TiHfCO (P4/mmm)

This crystal was modelled from TiHfCN (P4/mmm; itself made from HfTiN2 by substitution) by replacing N by O.

How was it computed?
PBEsol: plane-wave DFT, gave the structure
SevenNet-0: machine-learned potential, relaxed for itself

Computing times, on virtual CPUs of a shared Intel Xeon (Granite Rapids) server
Method | k-points | One run
PBEsol | 13×13×9 | 23 s on 1 CPU
r2SCAN | 13×13×9 | 17 s on 1 CPU
SevenNet-0 | n/a | under 1 s on 1 CPU
One run is the wall time to compute the 4-atom cell from scratch, at fixed geometry with those k-points, plus any analysis of its bands, orbitals and charges, which differs between methods.

The formation energy's elemental references include diamond-cubic C. The plasma energy is the unscreened one, from the bands' slopes on the Fermi surface, which was sampled on a fine grid of its own, and not on the k-mesh. It is not the plasmon's energy, which is shifted by transitions between bands. Among metals that have been measured, Drude fits to optical data mostly come within 10% of such values for simple and noble metals. They are up to about 40% lower for transition metals and their compounds, and lower still for strongly correlated ones. The mean over directions is a root mean square. Spin-orbit coupling can matter with Hf: in tests on metals with 5d elements, it lowered the plasma energy by 5% typically and 17% at most. The resistivity is only the part that phonons cause in a perfect, ordered crystal, by the Boltzmann equation with harmonic phonons and no thermal expansion. In tests, half of 39 compounds measured 1.2 to 2 times PBEsol's, in part from their defects. A third measured more, carbides often several times as much, and a few somewhat less. Oxides are less sure: PBEsol's is a quarter of a clean crystal's in IrO₂, and too high in RuO₂. Spin-orbit coupling is left out, and can matter with Hf: in tests with Ta, W, Re, Ir and Pt, leaving it out put the resistivity 4 to 36% low. The mean over directions is the inverse of the mean conductivity, and is near a polycrystal's value.

Where are the atoms?
The crystal is tetragonal, P4/mmm (No. 123), with a = 3.099 Å, c = 4.477 Å. Its sites are C 1b (0, 0, 1/2); O 1c (1/2, 1/2, 0); Ti 1d (1/2, 1/2, 1/2); Hf 1a (0, 0, 0).

What does the calculation predict?
Property | Method and value
Formation energy (eV/atom) | PBEsol gives −1.729, SevenNet-0 gives −1.651
Volume per atom (Å³) | PBEsol gives 10.75, SevenNet-0 gives 11.19
Resistivity from phonons at 300 K (mean over directions), in μΩ cm | PBEsol gives 19.2
Drude plasma energy (mean over directions), in eV | PBEsol gives 6.46

It has no band gap in PBEsol, and the states at the Fermi level are mainly Ti d and Hf d.

What is known of its stability?
At 0 K, PBEsol finds no imaginary vibration in a supercell of 108 atoms, though SevenNet-0 finds it unstable, with imaginary vibration in a supercell of 32 atoms (down to 97i cm⁻¹).